Relaxed structures: TiGe2O6

Films of TiGe2O6 with (001) faces were cut to different thicknesses. Each has the bulk's composition, and bare surfaces. Indices refer to the conventional cell of the ordered crystal (C2). The in-plane lattice was held at the bulk's, and all atoms relaxed.

The (001) surface of TiGe2O6 (C2), 5.8 Å film, relaxed in PBEsol (GPAW):
9
Lattice="4.9689 0 0 -2.4844 4.7594 0 0 0 17.6275" pbc="T T F"
O 4.18 1.127 7.349
O 1.868 0.261 7.555
Ge 0.818 1.631 7.688
O 1.405 3.236 7.847
Ti 3.333 0.151 8.814
O 3.889 1.825 9.781
Ge -1.666 3.43 9.939
O 1.868 0.04 10.072
O 1.696 3.934 10.278

The (001) surface of TiGe2O6 (C2), 11.6 Å film, relaxed in PBEsol (GPAW):
18
Lattice="4.9689 0 0 -2.4844 4.7594 0 0 0 23.4062" pbc="T T F"
O 3.622 1.263 7.073
O 0.912 3.278 7.633
O 1.207 0.351 7.766
Ge 0.129 1.739 7.862
Ti 2.866 0.106 8.366
O -0.64 1.504 9.512
O -0.016 4.282 10.115
Ge -0.693 2.805 10.765
O 2.552 2.969 11.142
O 0.067 2.243 12.265
Ge 1.792 2.406 12.641
O 2.468 0.93 13.292
O 1.844 3.708 13.895
Ti 2.866 0.346 15.04
Ge 2.613 3.473 15.544
O 1.207 0.101 15.641
O 3.396 1.934 15.773
O 1.138 3.948 16.333

The (001) surface of TiGe2O6 (C2), 17.3 Å film, relaxed in PBEsol (GPAW):
27
Lattice="4.9689 0 0 -2.4844 4.7594 0 0 0 29.1848" pbc="T T F"
O 0.24 2.711 7.211
O 2.915 1.056 7.464
O -2.085 4.501 7.455
Ti -0.36 4.263 7.936
Ge -0.373 1.241 7.96
O -0.255 1.235 9.739
O -0.242 4.067 9.736
Ge -0.655 2.657 10.717
O 2.578 2.802 11.056
O 0.092 2.481 12.311
Ge 1.841 2.522 12.641
O 2.408 1.012 13.334
O 2.083 3.817 13.815
Ti 3.497 0.301 14.592
O -0.401 1.545 15.37
O -0.076 4.35 15.851
Ge -0.643 2.84 16.544
O 2.577 2.881 16.874
O 0.094 2.56 18.129
Ge 1.829 2.705 18.468
O 2.243 1.295 19.449
O 2.23 4.127 19.446
Ti 2.125 1.099 21.248
Ge 2.112 4.121 21.225
O 0.4 0.861 21.729
O 0.43 4.307 21.721
O 2.725 2.652 21.974
